Magnetic moments of LaCoAs (P63/mmc)

The starting structure is that of LaNiAs (P63/mmc), with Ni replaced by Co.

VASP relaxed the atoms and the lattice in PBE, with PBE PAW potentials (Co, As, La), a 520 eV cutoff, Gaussian smearing of 0.1 eV and 8×8×1 k-points along the computed cell's own vectors. The spins are collinear and spin–orbit coupling is left out, so no moment has an orbital part. An atom's moment is the part within a sphere round it, so the atoms' moments needn't add up to the cell's. In a test, a search of spin orders like the one below ended with antiparallel spins for three in four known antiferromagnets, and with parallel ones for seven in eight ferromagnets.

Computing times, on virtual CPUs of a shared server
Method | k-points | Work | Runs | Total CPU time
PBE (VASP) | 8×8×1 | 1 cell of 24 atoms, relaxed | 11 | 16 h
A total includes any relaxation, mostly from another method's geometry, and further runs for band edges, spin states, other properties or references, whose cells and meshes can differ.

The PBE formation energy is against the pure elements, each relaxed by the same method, and has no fitted corrections. In a test on known compounds, such values lay typically 0.05 eV per atom from measured enthalpies, and over 0.18 in one case of ten. It doesn't show whether the crystal is stable against other compounds.

Property | Method and value
Net spin moment of the 24-atom cell | PBE gives 0.00 μB
Formation energy | PBE gives −0.862 eV/atom
Volume | PBE gives 20.61 Å³ per atom

In PBE the state given has antiparallel spins that cancel, and no gap or one of under 0.1 eV. Its spins started with sizes of 2.5 μB on Co. The cell was doubled to hold this order. The crystal was first relaxed from a start with parallel spins, and two other patterns of signs were then tried at that geometry. The lower lay 2 meV per atom of Co below the first state, so it was relaxed in its turn and is the one given. The first had parallel spins, with a net moment of 3.69 μB for this cell. So small a difference leaves the true order open. The relaxation kept the symmetry of the atoms and their starting spins. Any distortions of under 0.02 Å were then averaged out.

The crystal is hexagonal (P63/mmc). Its 24-atom cell in fractional coordinates:
a, b, c = 4.116, 4.116, 33.711 Å; α, β, γ = 90°, 90°, 120°
Co 0.6667 0.3333 0.3115
Co 0.3333 0.6667 0.1885
Co 0.3333 0.6667 0.0615
Co 0.6667 0.3333 0.4385
Co 0.6667 0.3333 0.8115
Co 0.3333 0.6667 0.6885
Co 0.3333 0.6667 0.5615
Co 0.6667 0.3333 0.9385
As 0.6667 0.3333 0.0628
As 0.3333 0.6667 0.4372
As 0.3333 0.6667 0.3128
As 0.6667 0.3333 0.1872
As 0.6667 0.3333 0.5628
As 0.3333 0.6667 0.9372
As 0.3333 0.6667 0.8128
As 0.6667 0.3333 0.6872
La 0 0 0.375
La 0 0 0.125
La 0 0 0.25
La 0 0 0
La 0 0 0.875
La 0 0 0.625
La 0 0 0.75
La 0 0 0.5

Spin moments in μB, in the same order of atoms:
PBE: 0.49 0.49 −0.46 −0.46 −0.49 −0.49 0.46 0.46 −0.02 −0.02 0.02 0.02 0.02 0.02 −0.02 −0.02 −0.01 −0.01 −0.04 0.00 0.01 0.01 0.04 0.00